Trigonal ScLaLuAlO6 from first principles

ScLaLuAlO6 was built from ScBi2AlO6 (R3; itself made from ScBiO3 by substitution) by replacing 50% of the Bi by La in an ordered pattern, then replacing Bi by Lu.

How was it computed?
The geometry is from LDA (VASP, 520 eV cutoff) under symmetry constraints. Single-point runs followed with r2SCAN (VASP). Values from the machine-learned potential SevenNet-l3i5 follow a separate relaxation.

Computing times, on virtual CPUs of a shared server
Method | k-points | Work | Runs | Total CPU time
LDA (VASP) | 7×7×7 | 5 cells of 10 atoms, relaxed | 47 | 2.8 h
r2SCAN (VASP) | 7×7×7 | 5 cells of 10 atoms, fixed geometry | 23 | 2.1 h
SevenNet-l3i5 | n/a | 5 cells of 10 atoms, relaxed, some with phonons and elastic constants | 181 | 7.2 min
This crystal was computed as one of a series. A total includes any relaxation, mostly from another method's geometry, and further runs for band edges, spin states, other properties or references, whose cells and meshes can differ.

What does the calculation predict?
Band gap (eV): LDA gives 4.57, r2SCAN gives 5.27
Formation energy (eV/atom): LDA gives −3.794, SevenNet-l3i5 gives −3.391
Volume per atom (Å³): LDA gives 11.37, SevenNet-l3i5 gives 12.10
Bulk modulus (GPa): SevenNet-l3i5 gives 149
Harmonic-mean electron mass (m_e): LDA gives 2.834, r2SCAN gives 2.987

In LDA the gap is nearly direct; the valence edge is mainly O p; the conduction edge is mainly Sc d and La f.

What is known of its stability?
At 0 K, SevenNet-l3i5 finds no imaginary vibration in a supercell of 80 atoms.

Where are the atoms?
Trigonal, R3 (No. 146, hexagonal axes), with a = 5.395 Å, c = 13.533 Å
O 9b (0.3543, 0.0754, 0.2030), 9b (0.0015, 0.5693, 0.0465)
Al 3a (0, 0, 0.7859)
Sc 3a (0, 0, 0.2793)
La 3a (0, 0, 0.0256)
Lu 3a (0, 0, 0.5039)

La has 6 O at 2.34 to 2.62 Å; Lu has 6 O at 2.20 to 2.31 Å; Sc has 6 O at 2.03 to 2.10 Å.